Relaxed structures: RbNa2TaSe4

In RbNa2TaSe4, a fraction x of the Na atoms was replaced by K. Every composition used one cell of 8 atoms with 2 of these sites, and the atoms and the lattice relaxed.

RbNa2TaSe4 (I-42m), relaxed in N12 (VASP):
{"group": "I-42m", "cell": {"a": 7.52, "c": 8.973}, "sites": [["Na", "4d", 0, 0.5, 0.25], ["Rb", "2a", 0, 0, 0], ["Se", "8i", 0.185, 0.185, 0.3495], ["Ta", "2b", 0, 0, 0.5]]}

RbNa2TaSe4 (I-42m), relaxed in r2SCAN+D3(BJ)-ATM (our DFT code):
{"group": "I-42m", "cell": {"a": 7.514, "c": 8.8}, "sites": [["Na", "4d", 0, 0.5, 0.25], ["Rb", "2a", 0, 0, 0], ["Se", "8i", 0.1869, 0.1869, 0.3467], ["Ta", "2b", 0, 0, 0.5]]}

RbNa2TaSe4 (I-42m), relaxed in AM05 (SIESTA):
{"group": "I-42m", "cell": {"a": 7.587, "c": 8.911}, "sites": [["Na", "4d", 0, 0.5, 0.25], ["Rb", "2a", 0, 0, 0], ["Se", "8i", 0.1847, 0.1847, 0.348], ["Ta", "2b", 0, 0, 0.5]]}

RbKNaTaSe4 (I-4), relaxed in PBEsol (our DFT code):
{"group": "I-4", "cell": {"a": 7.858, "c": 8.673}, "sites": [["K", "2c", 0, 0.5, 0.25], ["Na", "2d", 0, 0.5, 0.75], ["Rb", "2a", 0, 0, 0], ["Se", "8g", 0.1627, 0.8061, 0.6546], ["Ta", "2b", 0, 0, 0.5]]}

RbKNaTaSe4 (I-4), relaxed in N12 (VASP):
{"group": "I-4", "cell": {"a": 7.875, "c": 8.868}, "sites": [["K", "2c", 0, 0.5, 0.25], ["Na", "2d", 0, 0.5, 0.75], ["Rb", "2a", 0, 0, 0], ["Se", "8g", 0.1602, 0.807, 0.651], ["Ta", "2b", 0, 0, 0.5]]}

RbKNaTaSe4 (I-4), relaxed in r2SCAN+D3(BJ)-ATM (our DFT code):
{"group": "I-4", "cell": {"a": 7.851, "c": 8.712}, "sites": [["K", "2c", 0, 0.5, 0.25], ["Na", "2d", 0, 0.5, 0.75], ["Rb", "2a", 0, 0, 0], ["Se", "8g", 0.1626, 0.8042, 0.6528], ["Ta", "2b", 0, 0, 0.5]]}

RbKNaTaSe4 (I-4), relaxed in AM05 (SIESTA):
{"group": "I-4", "cell": {"a": 7.924, "c": 8.823}, "sites": [["K", "2c", 0, 0.5, 0.25], ["Na", "2d", 0, 0.5, 0.75], ["Rb", "2a", 0, 0, 0], ["Se", "8g", 0.1611, 0.8076, 0.6523], ["Ta", "2b", 0, 0, 0.5]]}

RbK2TaSe4 (I-42m), unstable to distortion according to a learned potential, relaxed in PBEsol (our DFT code):
{"group": "I-42m", "cell": {"a": 8.218, "c": 8.617}, "sites": [["K", "4d", 0, 0.5, 0.25], ["Rb", "2a", 0, 0, 0], ["Se", "8i", 0.1705, 0.1705, 0.3432], ["Ta", "2b", 0, 0, 0.5]]}

RbK2TaSe4 (I-42m), unstable to distortion according to a learned potential, relaxed in N12 (VASP):
{"group": "I-42m", "cell": {"a": 8.266, "c": 8.782}, "sites": [["K", "4d", 0, 0.5, 0.25], ["Rb", "2a", 0, 0, 0], ["Se", "8i", 0.1683, 0.1683, 0.3461], ["Ta", "2b", 0, 0, 0.5]]}

RbK2TaSe4 (I-42m), unstable to distortion according to a learned potential, relaxed in r2SCAN+D3(BJ)-ATM (our DFT code):
{"group": "I-42m", "cell": {"a": 8.23, "c": 8.637}, "sites": [["K", "4d", 0, 0.5, 0.25], ["Rb", "2a", 0, 0, 0], ["Se", "8i", 0.171, 0.171, 0.3446], ["Ta", "2b", 0, 0, 0.5]]}

RbK2TaSe4 (I-42m), unstable to distortion according to a learned potential, relaxed in AM05 (SIESTA):
{"group": "I-42m", "cell": {"a": 8.296, "c": 8.76}, "sites": [["K", "4d", 0, 0.5, 0.25], ["Rb", "2a", 0, 0, 0], ["Se", "8i", 0.169, 0.169, 0.3456], ["Ta", "2b", 0, 0, 0.5]]}
